Relaxed structures: CsRbGa2S4

One point defect at a time was put into CsRbGa2S4: Rb vacancy; Rb-on-Cs antisite. The perfect cell has 32 atoms. Its lattice was held, and the atoms relaxed.

A neutral Rb vacancy in CsRbGa2S4 (C2), 32-atom cell, relaxed in PBE (GPAW):
{"group": "C2", "cell": {"a": 16.739, "b": 12.023, "c": 11.297, "beta": 116.24}, "sites": [["Cs", "4c", 0.1176, 0.003, 0.3906], ["Cs", "4c", 0.1201, 0.532, 0.8482], ["Ga", "2a", 0, 0.8821, 0], ["Ga", "2b", 0, 0.3554, 0.5], ["Ga", "4c", 0.1213, 0.3661, 0.367], ["Ga", "4c", 0.1318, 0.8913, 0.8873], ["Ga", "4c", 0.2431, 0.3724, 0.2358], ["Rb", "2a", 0, 0.2326, 0], ["Rb", "4c", 0.2333, 0.7331, 0.245], ["S", "4c", 0.0039, 0.7844, 0.8266], ["S", "4c", 0.0058, 0.2602, 0.6827], ["S", "4c", 0.1128, 0.4717, 0.1891], ["S", "4c", 0.1291, 0.4575, 0.5519], ["S", "4c", 0.1294, 0.9869, 0.0647], ["S", "4c", 0.1388, 0.9933, 0.7181], ["S", "4c", 0.2413, 0.2823, 0.0526], ["S", "4c", 0.2483, 0.2642, 0.4095]]}

A neutral Rb-on-Cs antisite in CsRbGa2S4 (C2), 32-atom cell, relaxed in PBE (GPAW):
32
Lattice="6.3109 6.0113 -5.4977 6.3109 -6.0113 -5.4977 -2.8889 0 -10.9214" pbc="T T T"
Ga 8.512 -0.115 -19.18
S 6.741 1.153 -18.357
S 9.043 -1.331 -17.268
Ga 3.442 -5.93 -16.408
Ga 7.3 -0.037 -16.438
Cs 3.485 1.717 -16.444
S 5.556 -1.331 -15.607
S 7.858 1.153 -14.518
S 3.95 -4.795 -14.446
Rb 2.183 -1.69 -13.678
Ga 6.087 -0.115 -13.695
Rb 6.106 4.321 -13.7
S 4.338 1.216 -12.931
S -1.061 -1.151 -11.709
S 6.603 -1.24 -11.729
Ga 4.846 0.081 -10.97
Cs 8.744 1.715 -10.977
Cs 4.803 -4.294 -10.934
Rb 0.989 1.703 -10.94
S 3.039 -1.151 -10.171
S 10.885 -1.24 -10.225
S 5.395 1.26 -9.044
Rb 7.522 -1.716 -8.229
Ga 3.624 -0.01 -8.23
Rb 3.656 4.295 -8.227
S 5.783 -4.751 -7.412
S 1.868 1.272 -7.413
S 4.182 -1.189 -6.305
Ga 2.433 0.106 -5.479
S 0.684 -1.189 -4.653
S 2.998 1.272 -3.546
Ga 1.242 -0.01 -2.728
